Relaxed structures: In2Zr2Se3S3

Biaxial strain was applied to In2Zr2Se3S3 in the (001) plane. Positive strain is tensile. Indices refer to the conventional cell of the ordered crystal (Pm). On the hexagonal axes of the simpler crystal in which S and Se aren't told apart, (001) is of the type {10-10}. The atoms and the rest of the lattice relaxed, so that the only stress is the imposed one.

In2Zr2Se3S3 (Pm), +1% biaxial strain in the (001) plane, relaxed in r2SCAN:
{"group": "Pm", "cell": {"a": 6.668, "b": 6.484, "c": 6.68, "beta": 119.8}, "sites": [["In", "2c", 0.9999, 0.2497, 0.0043], ["S", "1a", 0.0353, 0, 0.6901], ["S", "1a", 0.6512, 0, 0.9645], ["S", "1b", 0.3138, 0.5, 0.9669], ["Se", "1a", 0.3403, 0, 0.3403], ["Se", "1b", 0.6602, 0.5, 0.6616], ["Se", "1b", 0.9988, 0.5, 0.3435], ["Zr", "2c", 0.3336, 0.2478, 0.6788]]}

In2Zr2Se3S3 (Pm), +1% biaxial strain in the (001) plane, relaxed in PBEsol:
{"group": "Pm", "cell": {"a": 6.514, "b": 6.383, "c": 6.527, "beta": 119.88}, "sites": [["In", "2c", 0.0041, 0.2494, 0.9998], ["S", "1a", 0.3325, 0, 0.3509], ["S", "1a", 0.6505, 0, 0.9808], ["S", "1b", 0.6507, 0.5, 0.668], ["Se", "1a", 0.9843, 0, 0.6398], ["Se", "1b", 0.3633, 0.5, 0.0177], ["Se", "1b", 0.9879, 0.5, 0.3444], ["Zr", "2c", 0.3445, 0.248, 0.666]]}

In2Zr2Se3S3 (Pm), +1% biaxial strain in the (001) plane, relaxed in HSE06:
{"group": "Pm", "cell": {"a": 6.668, "b": 6.465, "c": 6.677, "beta": 119.88}, "sites": [["In", "2c", 0.9999, 0.2498, 0.0049], ["S", "1a", 0.0385, 0, 0.6935], ["S", "1a", 0.6517, 0, 0.9619], ["S", "1b", 0.3103, 0.5, 0.9642], ["Se", "1a", 0.339, 0, 0.3399], ["Se", "1b", 0.6607, 0.5, 0.6632], ["Se", "1b", 0.9996, 0.5, 0.3435], ["Zr", "2c", 0.3335, 0.2477, 0.6787]]}

In2Zr2Se3S3 (Pm), +2% biaxial strain in the (001) plane, relaxed in r2SCAN:
{"group": "Pm", "cell": {"a": 6.678, "b": 6.548, "c": 6.69, "beta": 119.24}, "sites": [["In", "2c", 0.9993, 0.2496, 0.0049], ["S", "1a", 0.0394, 0, 0.6919], ["S", "1a", 0.6468, 0, 0.9574], ["S", "1b", 0.3119, 0.5, 0.9628], ["Se", "1a", 0.3362, 0, 0.3409], ["Se", "1b", 0.0055, 0.5, 0.3475], ["Se", "1b", 0.6597, 0.5, 0.6651], ["Zr", "2c", 0.3342, 0.2477, 0.679]]}

In2Zr2Se3S3 (Pm), +2% biaxial strain in the (001) plane, relaxed in PBEsol:
{"group": "Pm", "cell": {"a": 6.532, "b": 6.446, "c": 6.546, "beta": 119.47}, "sites": [["In", "2c", 0.9947, 0.2505, 0.0002], ["S", "1a", 0.024, 0, 0.6735], ["S", "1b", 0.0267, 0.5, 0.3538], ["S", "1b", 0.3245, 0.5, 0.9745], ["Se", "1a", 0.3514, 0, 0.3433], ["Se", "1a", 0.6515, 0, 0.0114], ["Se", "1b", 0.6568, 0.5, 0.6455], ["Zr", "2c", 0.3213, 0.2521, 0.6654]]}

In2Zr2Se3S3 (Pm), +2% biaxial strain in the (001) plane, relaxed in HSE06:
{"group": "Pm", "cell": {"a": 6.669, "b": 6.529, "c": 6.672, "beta": 119.2}, "sites": [["In", "2c", 0.9995, 0.2499, 0.0058], ["S", "1a", 0.0418, 0, 0.6964], ["S", "1a", 0.6487, 0, 0.9551], ["S", "1b", 0.3071, 0.5, 0.9604], ["Se", "1a", 0.3347, 0, 0.3385], ["Se", "1b", 0.0044, 0.5, 0.3462], ["Se", "1b", 0.6621, 0.5, 0.6678], ["Zr", "2c", 0.3344, 0.2474, 0.6787]]}

In2Zr2Se3S3 (Pm), +3% biaxial strain in the (001) plane, relaxed in r2SCAN:
{"group": "Pm", "cell": {"a": 6.696, "b": 6.612, "c": 6.72, "beta": 118.82}, "sites": [["In", "2c", 0.9987, 0.2497, 0.005], ["S", "1a", 0.0439, 0, 0.6935], ["S", "1a", 0.6424, 0, 0.9498], ["S", "1b", 0.3109, 0.5, 0.9584], ["Se", "1a", 0.331, 0, 0.3429], ["Se", "1b", 0.0143, 0.5, 0.3522], ["Se", "1b", 0.6581, 0.5, 0.6683], ["Zr", "2c", 0.3343, 0.2478, 0.6792]]}

In2Zr2Se3S3 (Pm), +3% biaxial strain in the (001) plane, relaxed in PBEsol:
{"group": "Pm", "cell": {"a": 6.552, "b": 6.509, "c": 6.556, "beta": 118.96}, "sites": [["In", "2c", 0.9941, 0.2504, 0.0007], ["S", "1a", 0.0294, 0, 0.6773], ["S", "1b", 0.0343, 0.5, 0.3569], ["S", "1b", 0.32, 0.5, 0.9692], ["Se", "1a", 0.3469, 0, 0.3428], ["Se", "1a", 0.6483, 0, 0.0045], ["Se", "1b", 0.6573, 0.5, 0.6511], ["Zr", "2c", 0.3212, 0.2521, 0.665]]}

In2Zr2Se3S3 (Pm), +3% biaxial strain in the (001) plane, relaxed in HSE06:
{"group": "Pm", "cell": {"a": 6.761, "b": 6.593, "c": 6.793, "beta": 119.6}, "sites": [["In", "2c", 0.9991, 0.25, 0.0048], ["S", "1a", 0.0505, 0, 0.6963], ["S", "1a", 0.6411, 0, 0.9417], ["S", "1b", 0.3083, 0.5, 0.9526], ["Se", "1a", 0.3275, 0, 0.347], ["Se", "1b", 0.0212, 0.5, 0.3536], ["Se", "1b", 0.6547, 0.5, 0.6712], ["Zr", "2c", 0.3325, 0.2478, 0.6807]]}

In2Zr2Se3S3 (Pm), +3% biaxial strain in the (001) plane, other dimensions held, relaxed in r2SCAN:
{"group": "Pm", "cell": {"a": 6.72, "b": 6.612, "c": 6.733, "beta": 119.01}, "sites": [["In", "2c", 0.9987, 0.2497, 0.0046], ["S", "1a", 0.0453, 0, 0.6942], ["S", "1a", 0.6426, 0, 0.9491], ["S", "1b", 0.3103, 0.5, 0.9575], ["Se", "1a", 0.3303, 0, 0.3435], ["Se", "1b", 0.0152, 0.5, 0.3522], ["Se", "1b", 0.6573, 0.5, 0.6687], ["Zr", "2c", 0.3341, 0.2477, 0.6794]]}

In2Zr2Se3S3 (Pm), +3% biaxial strain in the (001) plane, other dimensions held, relaxed in PBEsol:
{"group": "Pm", "cell": {"a": 6.555, "b": 6.509, "c": 6.571, "beta": 119.05}, "sites": [["In", "2c", 0.9944, 0.2503, 0.0008], ["S", "1a", 0.0295, 0, 0.6778], ["S", "1b", 0.0347, 0.5, 0.3565], ["S", "1b", 0.3197, 0.5, 0.9685], ["Se", "1a", 0.3467, 0, 0.3433], ["Se", "1a", 0.6484, 0, 0.0039], ["Se", "1b", 0.6572, 0.5, 0.6517], ["Zr", "2c", 0.3208, 0.2522, 0.665]]}

In2Zr2Se3S3 (Pm), +3% biaxial strain in the (001) plane, other dimensions held, relaxed in HSE06:
{"group": "Pm", "cell": {"a": 6.726, "b": 6.593, "c": 6.737, "beta": 119.15}, "sites": [["In", "2c", 0.9986, 0.2499, 0.0053], ["S", "1a", 0.048, 0, 0.6942], ["S", "1a", 0.6404, 0, 0.9443], ["S", "1b", 0.3093, 0.5, 0.9549], ["Se", "1a", 0.3299, 0, 0.345], ["Se", "1b", 0.0183, 0.5, 0.3542], ["Se", "1b", 0.6562, 0.5, 0.6695], ["Zr", "2c", 0.3336, 0.2477, 0.6803]]}
